Relaxed structures: CoNi5

In CoNi5, every Co atom was replaced by Mn, Fe, Pd or Pt. Each began in the structure of CoNi5, and the atoms and the lattice relaxed within its symmetry.

CoNi5 (P-6m2), spin-polarized, relaxed in r2SCAN (our DFT code):
{"group": "P-6m2", "cell": {"a": 2.452, "c": 12.158}, "sites": [["Co", "1a", 0, 0, 0], ["Ni", "1d", "1/3", "2/3", 0.5], ["Ni", "2g", 0, 0, 0.3329], ["Ni", "2h", "1/3", "2/3", 0.1653]]}

CoNi5 (P-6m2), spin-polarized, relaxed in LDA (VASP):
{"group": "P-6m2", "cell": {"a": 2.425, "c": 11.863}, "sites": [["Co", "1a", 0, 0, 0], ["Ni", "1d", "1/3", "2/3", 0.5], ["Ni", "2g", 0, 0, 0.3328], ["Ni", "2h", "1/3", "2/3", 0.1646]]}

CoNi5 (P-6m2), spin-polarized, relaxed in OFR2 (VASP):
{"group": "P-6m2", "cell": {"a": 2.446, "c": 12.041}, "sites": [["Co", "1a", 0, 0, 0], ["Ni", "1d", "1/3", "2/3", 0.5], ["Ni", "2g", 0, 0, 0.3327], ["Ni", "2h", "1/3", "2/3", 0.1647]]}

CoNi5 (P-6m2), spin-polarized, relaxed in HSE06 (our DFT code):
{"group": "P-6m2", "cell": {"a": 2.503, "c": 12.491}, "sites": [["Co", "1a", 0, 0, 0], ["Ni", "1d", "1/3", "2/3", 0.5], ["Ni", "2g", 0, 0, 0.3333], ["Ni", "2h", "1/3", "2/3", 0.1685]]}

MnNi5 (P-6m2), spin-polarized, relaxed in PBEsol (our DFT code):
{"group": "P-6m2", "cell": {"a": 2.446, "c": 12.005}, "sites": [["Mn", "1a", 0, 0, 0], ["Ni", "1d", "1/3", "2/3", 0.5], ["Ni", "2g", 0, 0, 0.3328], ["Ni", "2h", "1/3", "2/3", 0.1631]]}

MnNi5 (P-6m2), spin-polarized, relaxed in LDA (VASP):
{"group": "P-6m2", "cell": {"a": 2.423, "c": 11.853}, "sites": [["Mn", "1a", 0, 0, 0], ["Ni", "1d", "1/3", "2/3", 0.5], ["Ni", "2g", 0, 0, 0.3327], ["Ni", "2h", "1/3", "2/3", 0.1631]]}

MnNi5 (P-6m2), spin-polarized, relaxed in OFR2 (VASP) (doubtful):
{"group": "P-6m2", "cell": {"a": 2.45, "c": 12.131}, "sites": [["Mn", "1a", 0, 0, 0], ["Ni", "1d", "1/3", "2/3", 0.5], ["Ni", "2g", 0, 0, 0.3341], ["Ni", "2h", "1/3", "2/3", 0.1664]]}

MnNi5 (P-6m2), spin-polarized, relaxed in HSE06 (our DFT code):
{"group": "P-6m2", "cell": {"a": 2.627, "c": 12.133}, "sites": [["Mn", "1a", 0, 0, 0], ["Ni", "1d", "1/3", "2/3", 0.5], ["Ni", "2g", 0, 0, 0.3335], ["Ni", "2h", "1/3", "2/3", 0.1679]]}

FeNi5 (P-6m2), spin-polarized, relaxed in PBEsol (our DFT code):
{"group": "P-6m2", "cell": {"a": 2.456, "c": 12.068}, "sites": [["Fe", "1a", 0, 0, 0], ["Ni", "1d", "1/3", "2/3", 0.5], ["Ni", "2g", 0, 0, 0.3339], ["Ni", "2h", "1/3", "2/3", 0.1663]]}

FeNi5 (P-6m2), spin-polarized, relaxed in LDA (VASP):
{"group": "P-6m2", "cell": {"a": 2.425, "c": 11.933}, "sites": [["Fe", "1a", 0, 0, 0], ["Ni", "1d", "1/3", "2/3", 0.5], ["Ni", "2g", 0, 0, 0.3336], ["Ni", "2h", "1/3", "2/3", 0.1657]]}

FeNi5 (P-6m2), spin-polarized, relaxed in OFR2 (VASP):
{"group": "P-6m2", "cell": {"a": 2.457, "c": 12.114}, "sites": [["Fe", "1a", 0, 0, 0], ["Ni", "1d", "1/3", "2/3", 0.5], ["Ni", "2g", 0, 0, 0.3341], ["Ni", "2h", "1/3", "2/3", 0.167]]}

FeNi5 (P-6m2), spin-polarized, relaxed in HSE06 (our DFT code):
{"group": "P-6m2", "cell": {"a": 2.534, "c": 12.358}, "sites": [["Fe", "1a", 0, 0, 0], ["Ni", "1d", "1/3", "2/3", 0.5], ["Ni", "2g", 0, 0, 0.3328], ["Ni", "2h", "1/3", "2/3", 0.1667]]}

PdNi5 (P-6m2), spin-polarized, relaxed in LDA (VASP):
{"group": "P-6m2", "cell": {"a": 2.51, "c": 12.033}, "sites": [["Ni", "1d", "1/3", "2/3", 0.5], ["Ni", "2g", 0, 0, 0.3397], ["Ni", "2h", "1/3", "2/3", 0.1802], ["Pd", "1a", 0, 0, 0]]}

PdNi5 (P-6m2), spin-polarized, relaxed in OFR2 (VASP):
{"group": "P-6m2", "cell": {"a": 2.535, "c": 12.168}, "sites": [["Ni", "1d", "1/3", "2/3", 0.5], ["Ni", "2g", 0, 0, 0.3396], ["Ni", "2h", "1/3", "2/3", 0.1805], ["Pd", "1a", 0, 0, 0]]}

PdNi5 (P-6m2), spin-polarized, relaxed in HSE06 (our DFT code) (doubtful):
{"group": "P-6m2", "cell": {"a": 2.608, "c": 12.471}, "sites": [["Ni", "1d", "1/3", "2/3", 0.5], ["Ni", "2g", 0, 0, 0.3378], ["Ni", "2h", "1/3", "2/3", 0.1774], ["Pd", "1a", 0, 0, 0]]}

PtNi5 (P-6m2), spin-polarized, relaxed in r2SCAN (our DFT code):
{"group": "P-6m2", "cell": {"a": 2.577, "c": 12.184}, "sites": [["Ni", "1d", "1/3", "2/3", 0.5], ["Ni", "2g", 0, 0, 0.3406], ["Ni", "2h", "1/3", "2/3", 0.1826], ["Pt", "1a", 0, 0, 0]]}

PtNi5 (P-6m2), spin-polarized, relaxed in LDA (VASP):
{"group": "P-6m2", "cell": {"a": 2.546, "c": 11.953}, "sites": [["Ni", "1d", "1/3", "2/3", 0.5], ["Ni", "2g", 0, 0, 0.3407], ["Ni", "2h", "1/3", "2/3", 0.1817], ["Pt", "1a", 0, 0, 0]]}

PtNi5 (P-6m2), spin-polarized, relaxed in OFR2 (VASP):
{"group": "P-6m2", "cell": {"a": 2.568, "c": 12.093}, "sites": [["Ni", "1d", "1/3", "2/3", 0.5], ["Ni", "2g", 0, 0, 0.3407], ["Ni", "2h", "1/3", "2/3", 0.1817], ["Pt", "1a", 0, 0, 0]]}

PtNi5 (P-6m2), held on the lattice of CoNi5, spin-polarized, relaxed in r2SCAN (our DFT code):
{"group": "P-6m2", "cell": {"a": 2.452, "c": 12.158}, "sites": [["Ni", "1d", "1/3", "2/3", 0.5], ["Ni", "2g", 0, 0, 0.3405], ["Ni", "2h", "1/3", "2/3", 0.1817], ["Pt", "1a", 0, 0, 0]]}

PtNi5 (P-6m2), held on the lattice of CoNi5, spin-polarized, relaxed in PBEsol (our DFT code):
{"group": "P-6m2", "cell": {"a": 2.451, "c": 12.009}, "sites": [["Ni", "1d", "1/3", "2/3", 0.5], ["Ni", "2g", 0, 0, 0.3403], ["Ni", "2h", "1/3", "2/3", 0.1809], ["Pt", "1a", 0, 0, 0]]}

PtNi5 (P-6m2), held on the lattice of CoNi5, spin-polarized, relaxed in LDA (VASP):
{"group": "P-6m2", "cell": {"a": 2.425, "c": 11.863}, "sites": [["Ni", "1d", "1/3", "2/3", 0.5], ["Ni", "2g", 0, 0, 0.3408], ["Ni", "2h", "1/3", "2/3", 0.1817], ["Pt", "1a", 0, 0, 0]]}

PtNi5 (P-6m2), held on the lattice of CoNi5, spin-polarized, relaxed in OFR2 (VASP):
{"group": "P-6m2", "cell": {"a": 2.446, "c": 12.041}, "sites": [["Ni", "1d", "1/3", "2/3", 0.5], ["Ni", "2g", 0, 0, 0.3406], ["Ni", "2h", "1/3", "2/3", 0.1815], ["Pt", "1a", 0, 0, 0]]}

PtNi5 (P-6m2), held on the lattice of CoNi5, spin-polarized, relaxed in HSE06 (our DFT code):
{"group": "P-6m2", "cell": {"a": 2.504, "c": 12.487}, "sites": [["Ni", "1d", "1/3", "2/3", 0.5], ["Ni", "2g", 0, 0, 0.34], ["Ni", "2h", "1/3", "2/3", 0.1813], ["Pt", "1a", 0, 0, 0]]}
